Relaxed structures: MgSnO2

Shear strain was applied to MgSnO2 between [001] and [010]. The strain is the decrease of the right angle between them, in hundredths of a radian. Indices refer to the conventional cell of the ordered crystal (P21/m). Only the atoms relaxed in the strained cells.

MgSnO2 (P21/m), +1.2% shear strain between [001] and [010], relaxed in r2SCAN+D3(BJ) (VASP):
{"group": "P-1", "cell": {"a": 3.488, "b": 4.927, "c": 7.435, "alpha": 76.8, "beta": 89.31, "gamma": 89.85}, "sites": [["Mg", "2i", 0.2482, 0.4483, 0.6526], ["O", "2i", 0.2492, 0.7102, 0.4073], ["O", "2i", 0.25, 0.1365, 0.879], ["Sn", "2i", 0.2483, 0.0751, 0.1895]]}

MgSnO2 (P21/m), +1.2% shear strain between [001] and [010], relaxed in PBE+D3(BJ) (VASP):
{"group": "P-1", "cell": {"a": 3.516, "b": 4.923, "c": 7.416, "alpha": 78.25, "beta": 89.31, "gamma": 89.86}, "sites": [["Mg", "2i", 0.2482, 0.4425, 0.6518], ["O", "2i", 0.2492, 0.7137, 0.4119], ["O", "2i", 0.2498, 0.1394, 0.8785], ["Sn", "2i", 0.2486, 0.0784, 0.1931]]}

MgSnO2 (P21/m), +2.4% shear strain between [001] and [010], relaxed in r2SCAN+D3(BJ) (VASP):
{"group": "P-1", "cell": {"a": 3.488, "b": 4.927, "c": 7.435, "alpha": 76.8, "beta": 88.62, "gamma": 89.7}, "sites": [["Mg", "2i", 0.2464, 0.4483, 0.6526], ["O", "2i", 0.2483, 0.7102, 0.4074], ["O", "2i", 0.25, 0.1365, 0.879], ["Sn", "2i", 0.2466, 0.0751, 0.1895]]}

MgSnO2 (P21/m), +2.4% shear strain between [001] and [010], relaxed in PBE+D3(BJ) (VASP):
{"group": "P-1", "cell": {"a": 3.516, "b": 4.923, "c": 7.416, "alpha": 78.25, "beta": 88.62, "gamma": 89.72}, "sites": [["Mg", "2i", 0.2464, 0.4425, 0.6518], ["O", "2i", 0.2484, 0.7137, 0.412], ["O", "2i", 0.2497, 0.1394, 0.8785], ["Sn", "2i", 0.2472, 0.0784, 0.1931]]}

MgSnO2 (P21/m), +3.6% shear strain between [001] and [010], relaxed in r2SCAN+D3(BJ) (VASP):
{"group": "P-1", "cell": {"a": 3.489, "b": 4.927, "c": 7.436, "alpha": 76.8, "beta": 87.94, "gamma": 89.55}, "sites": [["Mg", "2i", 0.2447, 0.4483, 0.6526], ["O", "2i", 0.2474, 0.7103, 0.4074], ["O", "2i", 0.2501, 0.1366, 0.879], ["Sn", "2i", 0.2448, 0.0751, 0.1895]]}

MgSnO2 (P21/m), +3.6% shear strain between [001] and [010], relaxed in PBE+D3(BJ) (VASP):
{"group": "P-1", "cell": {"a": 3.517, "b": 4.923, "c": 7.417, "alpha": 78.25, "beta": 87.94, "gamma": 89.58}, "sites": [["Mg", "2i", 0.2446, 0.4425, 0.6518], ["O", "2i", 0.2476, 0.7137, 0.4121], ["O", "2i", 0.2495, 0.1395, 0.8785], ["Sn", "2i", 0.2458, 0.0784, 0.1932]]}
